Crystal record: ScInCO (R-3m)

This crystal was derived from ScAlCO (R-3m) by replacing Al by In.

Method
The geometry is from r2SCAN (VASP, 520 eV cutoff) under symmetry constraints. Single-point runs followed with the hybrid HSE06 (VASP).

Computing times, on virtual CPUs of a shared Intel Xeon server
Method | k-points | One run
r2SCAN (VASP) | 8×8×8 | 5.7 min on 1 CPU
HSE06 (VASP) | 5×5×5 | 14 min on 16 CPUs
sX-LDA (VASP) | 5×5×5 | 23 min on 16 CPUs
One run is the wall time to compute the 8-atom cell from scratch, at fixed geometry with those k-points, plus any analysis of its bands, orbitals and charges, which differs between methods.

The formation energy's elemental references include diamond-cubic C. A mobility here is the drift mobility that phonons alone allow, with no impurities, defects or alloy disorder; a Hall mobility can be 0.6 to 2 times that. It is from the Boltzmann equation at the r2SCAN geometry, with bands fitted to a separate HSE06 run and spin–orbit coupling added. The phonons and couplings are PBEsol's, as the program for them takes no meta-GGA. The phonons are adjusted to match the speeds of sound and zone-centre vibrations of r2SCAN (VASP), and PBEsol's permittivity is lowered by a rule tuned to measured ones. In tests with r2SCAN the mobility was 0.7 to 1.2 times the highest measured one for the purest crystals (Si, Ge, GaAs and InP). Across 33 crystals this ratio was typically 1.3, as it was with PBEsol, and between 0.8 and 5 in four cases out of five. A change of under about 10% can be numerical.

Properties
Property | Method and value
Band gap (eV) | r2SCAN gives 0.15, HSE06 gives 0.63
Formation energy (eV/atom) | r2SCAN gives −1.289
Volume per atom (Å³) | r2SCAN gives 14.01
Electron mobility at 300 K (mean over directions), in cm²/(V s) | r2SCAN gives 233

The r2SCAN gap is so narrow that the bands may be crossed or inverted. mBJ in the program VASP has no result, as it failed a test of convergence. LMBJ in the program VASP has no result, as it failed a test of convergence.

Stability
At 0 K, r2SCAN finds no imaginary vibration at the zone centre.

Structure
data_ScInCO
_symmetry_space_group_name_H-M 'R-3m'
_symmetry_Int_Tables_number 166
_cell_length_a 3.433
_cell_length_b 3.433
_cell_length_c 32.925
_cell_angle_alpha 90
_cell_angle_beta 90
_cell_angle_gamma 120
loop_
_atom_site_label
_atom_site_fract_x
_atom_site_fract_y
_atom_site_fract_z
C1 0 0 0.1255
O1 0 0 0.3042
In1 0 0 0.2378
Sc1 0 0 0
Sc2 0 0 0.5